Relaxed structures: LaScAu4In2

In LaScAu4In2, one Au atom in 16 (14-fold site) was replaced by Pd, Ag or Cd. All runs used one cell of 32 atoms, in which the atoms and the lattice relaxed.

LaScAu4In2 (R-3m), relaxed in r2SCAN:
{"group": "R-3m", "cell": {"a": 4.81, "c": 25.666}, "sites": [["Au", "6c", 0, 0, 0.1342], ["Au", "6c", 0, 0, 0.3911], ["In", "6c", 0, 0, 0.2463], ["La", "3a", 0, 0, 0], ["Sc", "3b", 0, 0, 0.5]]}

LaScAu4In2 (R-3m), relaxed in PBEsol:
{"group": "R-3m", "cell": {"a": 4.787, "c": 25.045}, "sites": [["Au", "6c", 0, 0, 0.1331], ["Au", "6c", 0, 0, 0.3895], ["In", "6c", 0, 0, 0.2474], ["La", "3a", 0, 0, 0], ["Sc", "3b", 0, 0, 0.5]]}

LaScAu4In2 (R-3m), relaxed in r2SCAN+SOC:
{"group": "R-3m", "cell": {"a": 4.786, "c": 25.793}, "sites": [["Au", "6c", 0, 0, 0.1346], ["Au", "6c", 0, 0, 0.3919], ["In", "6c", 0, 0, 0.246], ["La", "3a", 0, 0, 0], ["Sc", "3b", 0, 0, 0.5]]}

LaScAu4In2 (R-3m), relaxed in HSE06:
{"group": "R-3m", "cell": {"a": 4.838, "c": 25.344}, "sites": [["Au", "6c", 0, 0, 0.1335], ["Au", "6c", 0, 0, 0.3903], ["In", "6c", 0, 0, 0.2473], ["La", "3a", 0, 0, 0], ["Sc", "3b", 0, 0, 0.5]]}

LaScAu4In2 (R-3m), relaxed in HISS:
{"group": "R-3m", "cell": {"a": 4.822, "c": 25.446}, "sites": [["Au", "6c", 0, 0, 0.1332], ["Au", "6c", 0, 0, 0.3912], ["In", "6c", 0, 0, 0.2467], ["La", "3a", 0, 0, 0], ["Sc", "3b", 0, 0, 0.5]]}

Pd substituting for Au (14-fold site) in LaScAu4In2 (R-3m), 1 in 16, relaxed in r2SCAN:
{"group": "R3m", "cell": {"a": 9.583, "c": 25.775}, "sites": [["Au", "3a", 0, 0, 0.1349], ["Au", "3a", 0, 0, 0.3897], ["Au", "3a", 0, 0, 0.606], ["Au", "9b", 0.0025, 0.5012, 0.6083], ["Au", "9b", 0.1667, 0.3334, 0.7248], ["Au", "9b", 0.1673, 0.3347, 0.1991], ["Au", "9b", 0.1694, 0.3388, 0.4684], ["In", "3a", 0, 0, 0.2469], ["In", "3a", 0, 0, 0.7566], ["In", "9b", 0.1674, 0.3347, 0.0875], ["In", "9b", 0.169, 0.3379, 0.5789], ["La", "3a", 0, 0, 0.0009], ["La", "9b", 0.1677, 0.3353, 0.3331], ["Pd", "3a", 0, 0, 0.8654], ["Sc", "3a", 0, 0, 0.498], ["Sc", "9b", 0.0016, 0.5008, 0.5004]]}

Pd substituting for Au (14-fold site) in LaScAu4In2 (R-3m), 1 in 16, relaxed in PBEsol:
{"group": "R3m", "cell": {"a": 9.538, "c": 25.164}, "sites": [["Au", "3a", 0, 0, 0.393], ["Au", "3a", 0, 0, 0.6124], ["Au", "3a", 0, 0, 0.8662], ["Au", "9b", 0.0001, 0.5001, 0.6098], ["Au", "9b", 0.0015, 0.5008, 0.1331], ["Au", "9b", 0.0049, 0.5025, 0.8662], ["Au", "9b", 0.1676, 0.3351, 0.7233], ["In", "3a", 0, 0, 0.2442], ["In", "3a", 0, 0, 0.752], ["In", "9b", 0.0014, 0.5007, 0.247], ["In", "9b", 0.0049, 0.5024, 0.7535], ["La", "3a", 0, 0, 0.9992], ["La", "9b", 0.0028, 0.5014, 0.0002], ["Pd", "3a", 0, 0, 0.133], ["Sc", "3a", 0, 0, 0.5024], ["Sc", "9b", 0.1675, 0.335, 0.8328]]}

Pd substituting for Au (14-fold site) in LaScAu4In2 (R-3m), 1 in 16, relaxed in HSE06:
{"group": "R3m", "cell": {"a": 9.631, "c": 25.525}, "sites": [["Au", "3a", 0, 0, 0.1344], ["Au", "3a", 0, 0, 0.3891], ["Au", "3a", 0, 0, 0.6067], ["Au", "9b", 0.002, 0.501, 0.6091], ["Au", "9b", 0.1668, 0.3335, 0.7243], ["Au", "9b", 0.1672, 0.3345, 0.1999], ["Au", "9b", 0.1689, 0.3377, 0.4673], ["In", "3a", 0, 0, 0.2476], ["In", "3a", 0, 0, 0.7559], ["In", "9b", 0.1672, 0.3344, 0.0867], ["In", "9b", 0.169, 0.338, 0.5795], ["La", "3a", 0, 0, 0.0006], ["La", "9b", 0.1677, 0.3354, 0.3331], ["Pd", "3a", 0, 0, 0.866], ["Sc", "3a", 0, 0, 0.4982], ["Sc", "9b", 0.0026, 0.5013, 0.5005]]}

Pd substituting for Au (14-fold site) in LaScAu4In2 (R-3m), 1 in 16, relaxed in HISS:
{"group": "R3m", "cell": {"a": 9.599, "c": 25.622}, "sites": [["Au", "3a", 0, 0, 0.3938], ["Au", "3a", 0, 0, 0.6096], ["Au", "3a", 0, 0, 0.8659], ["Au", "9b", 0.0003, 0.5001, 0.6081], ["Au", "9b", 0.0008, 0.5004, 0.133], ["Au", "9b", 0.0041, 0.5021, 0.8664], ["Au", "9b", 0.1677, 0.3355, 0.7252], ["In", "3a", 0, 0, 0.2439], ["In", "3a", 0, 0, 0.753], ["In", "9b", 0.0009, 0.5004, 0.246], ["In", "9b", 0.0043, 0.5022, 0.7545], ["La", "3a", 0, 0, 0.9995], ["La", "9b", 0.0016, 0.5008, 0.0002], ["Pd", "3a", 0, 0, 0.134], ["Sc", "3a", 0, 0, 0.5014], ["Sc", "9b", 0.1681, 0.3362, 0.8329]]}

Ag substituting for Au (14-fold site) in LaScAu4In2 (R-3m), 1 in 16, relaxed in r2SCAN:
{"group": "R3m", "cell": {"a": 9.63, "c": 25.627}, "sites": [["Ag", "3a", 0, 0, 0.8689], ["Au", "3a", 0, 0, 0.1334], ["Au", "3a", 0, 0, 0.3911], ["Au", "3a", 0, 0, 0.609], ["Au", "9b", 0.0001, 0.5001, 0.3899], ["Au", "9b", 0.0036, 0.5018, 0.607], ["Au", "9b", 0.1672, 0.3345, 0.1991], ["Au", "9b", 0.1709, 0.3418, 0.4693], ["In", "3a", 0, 0, 0.2468], ["In", "3a", 0, 0, 0.7543], ["In", "9b", 0.0022, 0.5011, 0.2474], ["In", "9b", 0.1678, 0.3356, 0.0872], ["La", "3a", 0, 0, 0.0015], ["La", "9b", 0.0017, 0.5009, 0.9999], ["Sc", "3a", 0, 0, 0.4997], ["Sc", "9b", 0.1694, 0.3388, 0.832]]}

Ag substituting for Au (14-fold site) in LaScAu4In2 (R-3m), 1 in 16, relaxed in PBEsol:
{"group": "R3m", "cell": {"a": 9.584, "c": 25.008}, "sites": [["Ag", "3a", 0, 0, 0.131], ["Au", "3a", 0, 0, 0.3889], ["Au", "3a", 0, 0, 0.6101], ["Au", "3a", 0, 0, 0.8673], ["Au", "9b", 0.0007, 0.5003, 0.1329], ["Au", "9b", 0.0064, 0.5032, 0.8657], ["Au", "9b", 0.1668, 0.3337, 0.9451], ["Au", "9b", 0.1683, 0.3366, 0.7245], ["In", "3a", 0, 0, 0.2471], ["In", "3a", 0, 0, 0.752], ["In", "9b", 0.0016, 0.5008, 0.2472], ["In", "9b", 0.1675, 0.335, 0.0851], ["La", "3a", 0, 0, 0.9987], ["La", "9b", 0.1677, 0.3353, 0.3334], ["Sc", "3a", 0, 0, 0.4998], ["Sc", "9b", 0.0047, 0.5023, 0.5013]]}

Ag substituting for Au (14-fold site) in LaScAu4In2 (R-3m), 1 in 16, relaxed in HSE06:
{"group": "R3m", "cell": {"a": 9.69, "c": 25.303}, "sites": [["Ag", "3a", 0, 0, 0.1307], ["Au", "3a", 0, 0, 0.3895], ["Au", "3a", 0, 0, 0.6093], ["Au", "3a", 0, 0, 0.8669], ["Au", "9b", 0.0001, 0.5, 0.611], ["Au", "9b", 0.0006, 0.5003, 0.1334], ["Au", "9b", 0.0073, 0.5036, 0.8653], ["Au", "9b", 0.1683, 0.3366, 0.7254], ["In", "3a", 0, 0, 0.2472], ["In", "3a", 0, 0, 0.7519], ["In", "9b", 0.0018, 0.5009, 0.2472], ["In", "9b", 0.1678, 0.3357, 0.0851], ["La", "3a", 0, 0, 0.9987], ["La", "9b", 0.1677, 0.3354, 0.3333], ["Sc", "3a", 0, 0, 0.4998], ["Sc", "9b", 0.0051, 0.5025, 0.5014]]}

Ag substituting for Au (14-fold site) in LaScAu4In2 (R-3m), 1 in 16, relaxed in HISS:
{"group": "R3m", "cell": {"a": 9.656, "c": 25.411}, "sites": [["Ag", "3a", 0, 0, 0.1304], ["Au", "3a", 0, 0, 0.3905], ["Au", "3a", 0, 0, 0.6084], ["Au", "3a", 0, 0, 0.8673], ["Au", "9b", 0.0001, 0.5, 0.6101], ["Au", "9b", 0.0004, 0.5002, 0.1331], ["Au", "9b", 0.007, 0.5035, 0.8656], ["Au", "9b", 0.1683, 0.3366, 0.7262], ["In", "3a", 0, 0, 0.2466], ["In", "3a", 0, 0, 0.7526], ["In", "9b", 0.0018, 0.5009, 0.2466], ["In", "9b", 0.1678, 0.3357, 0.0857], ["La", "3a", 0, 0, 0.9988], ["La", "9b", 0.1677, 0.3353, 0.3333], ["Sc", "3a", 0, 0, 0.4998], ["Sc", "9b", 0.005, 0.5025, 0.5013]]}

Cd substituting for Au (14-fold site) in LaScAu4In2 (R-3m), 1 in 16, relaxed in r2SCAN:
{"group": "R3m", "cell": {"a": 9.657, "c": 25.602}, "sites": [["Au", "3a", 0, 0, 0.3871], ["Au", "3a", 0, 0, 0.6069], ["Au", "3a", 0, 0, 0.8678], ["Au", "9b", 0.0007, 0.5004, 0.1342], ["Au", "9b", 0.0102, 0.5051, 0.8631], ["Au", "9b", 0.1669, 0.3337, 0.9447], ["Au", "9b", 0.1692, 0.3384, 0.7275], ["Cd", "3a", 0, 0, 0.1305], ["In", "3a", 0, 0, 0.2492], ["In", "3a", 0, 0, 0.754], ["In", "9b", 0.0024, 0.5012, 0.246], ["In", "9b", 0.1708, 0.3416, 0.0844], ["La", "3a", 0, 0, 0.9981], ["La", "9b", 0.1701, 0.3402, 0.3332], ["Sc", "3a", 0, 0, 0.4982], ["Sc", "9b", 0.01, 0.505, 0.5028]]}

Cd substituting for Au (14-fold site) in LaScAu4In2 (R-3m), 1 in 16, relaxed in PBEsol:
{"group": "R3m", "cell": {"a": 9.617, "c": 24.937}, "sites": [["Au", "3a", 0, 0, 0.3814], ["Au", "3a", 0, 0, 0.6054], ["Au", "3a", 0, 0, 0.8678], ["Au", "9b", 0.0059, 0.5029, 0.8649], ["Au", "9b", 0.1676, 0.3353, 0.9477], ["Au", "9b", 0.1676, 0.3353, 0.4664], ["Au", "9b", 0.1698, 0.3396, 0.7266], ["Cd", "3a", 0, 0, 0.1303], ["In", "3a", 0, 0, 0.2507], ["In", "3a", 0, 0, 0.7527], ["In", "9b", 0.1668, 0.3335, 0.5806], ["In", "9b", 0.1716, 0.3432, 0.0833], ["La", "3a", 0, 0, 0.9982], ["La", "9b", 0.172, 0.3441, 0.3331], ["Sc", "3a", 0, 0, 0.4951], ["Sc", "9b", 0.0082, 0.5041, 0.5037]]}

Cd substituting for Au (14-fold site) in LaScAu4In2 (R-3m), 1 in 16, relaxed in r2SCAN+SOC:
{"group": "R3m", "cell": {"a": 9.614, "c": 25.72}, "sites": [["Au", "3a", 0, 0, 0.1322], ["Au", "3a", 0, 0, 0.3936], ["Au", "3a", 0, 0, 0.612], ["Au", "9b", 0.0003, 0.5001, 0.3894], ["Au", "9b", 0.0048, 0.5024, 0.6051], ["Au", "9b", 0.1671, 0.3342, 0.1987], ["Au", "9b", 0.1717, 0.3434, 0.4707], ["Cd", "3a", 0, 0, 0.8697], ["In", "3a", 0, 0, 0.2456], ["In", "3a", 0, 0, 0.7512], ["In", "9b", 0.0083, 0.5042, 0.2488], ["In", "9b", 0.168, 0.3359, 0.0876], ["La", "3a", 0, 0, 0.0018], ["La", "9b", 0.0067, 0.5033, 0.0001], ["Sc", "3a", 0, 0, 0.5016], ["Sc", "9b", 0.1717, 0.3434, 0.8305]]}

Cd substituting for Au (14-fold site) in LaScAu4In2 (R-3m), 1 in 16, relaxed in HSE06:
{"group": "R3m", "cell": {"a": 9.727, "c": 25.211}, "sites": [["Au", "3a", 0, 0, 0.1326], ["Au", "3a", 0, 0, 0.3936], ["Au", "3a", 0, 0, 0.6161], ["Au", "9b", 0.0009, 0.5004, 0.3868], ["Au", "9b", 0.0011, 0.5005, 0.8665], ["Au", "9b", 0.006, 0.503, 0.6064], ["Au", "9b", 0.1707, 0.3414, 0.4688], ["Cd", "3a", 0, 0, 0.8699], ["In", "3a", 0, 0, 0.2477], ["In", "3a", 0, 0, 0.7494], ["In", "9b", 0.0091, 0.5046, 0.25], ["In", "9b", 0.1671, 0.3343, 0.0862], ["La", "3a", 0, 0, 0.0021], ["La", "9b", 0.0086, 0.5043, 0.0003], ["Sc", "3a", 0, 0, 0.5034], ["Sc", "9b", 0.1713, 0.3427, 0.8301]]}

Cd substituting for Au (14-fold site) in LaScAu4In2 (R-3m), 1 in 16, relaxed in HISS:
{"group": "R3m", "cell": {"a": 9.69, "c": 25.327}, "sites": [["Au", "3a", 0, 0, 0.1322], ["Au", "3a", 0, 0, 0.3942], ["Au", "3a", 0, 0, 0.6147], ["Au", "9b", 0.0007, 0.5003, 0.388], ["Au", "9b", 0.0009, 0.5005, 0.8667], ["Au", "9b", 0.0057, 0.5028, 0.6057], ["Au", "9b", 0.1707, 0.3414, 0.4686], ["Cd", "3a", 0, 0, 0.8701], ["In", "3a", 0, 0, 0.247], ["In", "3a", 0, 0, 0.75], ["In", "9b", 0.0085, 0.5043, 0.2492], ["In", "9b", 0.1673, 0.3345, 0.0868], ["La", "3a", 0, 0, 0.0019], ["La", "9b", 0.0081, 0.504, 0.0002], ["Sc", "3a", 0, 0, 0.503], ["Sc", "9b", 0.1714, 0.3427, 0.8303]]}
